FeCoPdNi (Pm)

FeCoPdNi was built from FeCoPtNi (Pm; itself made from NiFe by substitution) by replacing Pt by Pd.

How was it computed?
VASP relaxed the cell in PBEsol, with PBE PAW potentials (Fe, Co, Ni, Pd), a 450 eV cutoff, Gaussian smearing of 0.1 eV. That geometry also served for r2SCAN (VASP).

Computing times, on virtual CPUs of a shared server
Method | k-points | One run
PBEsol (VASP) | 5×11×4 | 3.1 min on 12 CPUs
r2SCAN (VASP) | 5×11×4 | 8.9 min on 12 CPUs
One run is the wall time to compute the 12-atom cell from scratch, at fixed geometry with those k-points, plus any analysis of its bands, orbitals and charges, which differs between methods.

The cell's proportions changed by 30% as it relaxed. The density of states is a broadened average over interpolated bands, and can be 20% or more from the value at the Fermi level itself. The spins were started parallel, and another order may lie lower.

Where are the atoms?
The crystal is monoclinic (Pm). Its primitive cell in POSCAR format:
FeCoPdNi
1.0
6.0444 0 -0.1013
0 2.6696 0
-3.134 0 8.8275
Fe Co Ni Pd
3 3 3 3
Direct
0.1784 0 0.3136
0.3135 0 0.6805
0.66 0 0.3576
0.3725 0.5 0.175
0.4664 0.5 0.5066
0.6624 0.5 0.7991
0.8158 0.5 0.1988
0.0326 0.5 0.4752
0.1503 0.5 0.8461
0.9861 0 0.0198
0.514 0 0.9848
0.8481 0 0.6429

What does the calculation predict?
Property | PBEsol | r2SCAN
Formation energy (eV/atom) | 0.028 | n/a
Spin moment per atom (μB) | 1.34 | 1.45
Volume per atom (Å³) | 11.80 | n/a
Density of states within 0.4 eV of E_F (states/eV per atom) | 1.00 | 0.66

It has no band gap in PBEsol. Local-orbital PBE in the program CP2K has no result, as it didn't converge within the allowed steps. The machine-learned potential SevenNet-l3i5 has no result, as it relaxes the crystal to another structure.

What has been measured?
A sample of this composition has been made, with a cell that fits Fm-3m (Kitagawa, 2022).

What is known of its stability?
In PBEsol it is unstable against its elements.